SrZnIn (C2/m)

This crystal was modelled from CaZnIn (C2/m) by replacing Ca by Sr.

VASP relaxed the cell in PBEsol, with PBE PAW potentials (Zn, Sr_sv, In_d), a 520 eV cutoff, Gaussian smearing of 0.1 eV. A copy was also relaxed with the machine-learned potential PET-OMAD-S.

Computing times, on virtual CPUs of a shared Intel Xeon server
Method | k-points | One run
PBEsol (VASP) | 9×9×6 | 3.3 min on 4 CPUs
PET-OMAD-S | n/a | under 1 s on 1 CPU
One run is the wall time to compute the 6-atom cell from scratch, at fixed geometry with those k-points, plus any analysis of its bands, orbitals and charges, which differs between methods.

The density of states is a broadened average over interpolated bands, and can be 20% or more from the value at the Fermi level itself.

Method | Formation energy (eV/atom) | Volume per atom (Å³) | Bulk modulus (GPa) | Density of states at E_F (states/eV per atom)
PBEsol | −0.371 | 25.67 | n/a | 0.52
PET-OMAD-S | −0.381 | 25.59 | 39 | n/a

It has no band gap in PBEsol, and the states at the Fermi level are mainly In p, Zn p and Sr d.

At 0 K, PET-OMAD-S finds no imaginary vibration in a supercell of 48 atoms.

The crystal is monoclinic, C2/m (No. 12), with a = 11.232 Å, b = 4.765 Å, c = 7.793 Å, β = 132.4°. Its sites are Sr 4i (0.0484, 0, 0.302); Zn 4i (0.3468, 0, 0.295); In 4i (0.6718, 0, 0.106).